Crystal record: Zr4NiSn (I422)

This crystal was derived from Zr4NiGe (I422) by replacing Ge by Sn.

Method
The geometry is from r2SCAN (500 eV cutoff) under symmetry constraints. Values from PBEsol follow a separate relaxation.

Computing times, on virtual CPUs of a shared AMD EPYC server
Method | k-points | One run
r2SCAN | 9×9×9 | 91 s on 1 CPU
PBEsol | 9×9×9 | 54 s on 1 CPU
r2SCAN+rVV10 | 9×9×9 | 58 s on 1 CPU
HSE06 | 7×7×7 | 59 s on 6 CPUs
HSEsol | 7×7×7 | 54 s on 6 CPUs
PBEsol+DMFT (w2dynamics) | 8×8×8 | not given
One run is the wall time to compute the 6-atom cell from scratch, at fixed geometry with those k-points, plus any analysis of its bands, orbitals and charges, which differs between methods. DMFT's k-points and times are for primitive cells, which can have fewer atoms, and one run covers its bands and all the iterations of its loop.

The properties listed below are for a state with no moment on Ni. The plasma energy is the unscreened one, from the bands' slopes on the Fermi surface, which was sampled on a fine grid of its own, and not on the k-mesh. It is not the plasmon's energy, which is shifted by transitions between bands. Among metals that have been measured, Drude fits to optical data mostly come within 10% of such values for simple and noble metals. They are up to about 40% lower for transition metals and their compounds, and lower still for strongly correlated ones. The mean over directions is a root mean square, and can be far from the value in any one direction: here the values in the basal plane and along c differ by a factor of up to 1.5. The resistivity is only the part that phonons cause in a perfect, ordered crystal, by the Boltzmann equation with harmonic phonons and no thermal expansion. In tests, half of 74 compounds measured 1.1 to 2 times r2SCAN's value, or 1.2 to 2.1 times PBEsol's, in part from their defects. A quarter measured more, carbides often several times as much, and a few about a third less than was computed. With a mean free path under about 3 nm a real metal's resistivity begins to saturate. That is left out, and may be why PBEsol puts titanium's and vanadium's about 25% high. Vanadium's is 60% high in r2SCAN, which makes its coupling too strong. The mean over directions is the inverse of the mean conductivity, and is near a polycrystal's value.

Properties
Method | Formation energy (eV/atom) | Volume per atom (Å³) | Resistivity from phonons at 300 K (mean over directions), in μΩ cm | Drude plasma energy (mean over directions), in eV
r2SCAN | −0.327 | 20.74 | n/a | 2.53
PBEsol | −0.345 | 20.07 | 138 | 2.50

It has no band gap in r2SCAN, and the states at the Fermi level are mainly Zr d. It has none in HSE06 or HSEsol either. Dynamical mean-field theory (PBEsol+DMFT in w2dynamics; U = 8.5 eV and J = 0.93 eV on Ni d) describes the paramagnet at 600 K. Such results depend on U and J. The paramagnet is a Fermi liquid. It has a mass enhancement of 1.0 and no large unscreened d moment.

Stability
At 0 K, r2SCAN finds no imaginary vibration in a supercell of 48 atoms.

Structure
The crystal is tetragonal (I422). Its primitive cell in extended XYZ format, in Å:
6
Lattice="-3.4534 3.4534 2.6088 3.4534 -3.4534 2.6088 3.4534 3.4534 -2.6088" pbc="T T T"
Ni 0 0 0
Sn 0 0 2.609
Zr 1.058 4.512 1.304
Zr 2.395 1.058 1.304
Zr -1.058 2.395 1.304
Zr 4.512 -1.058 1.304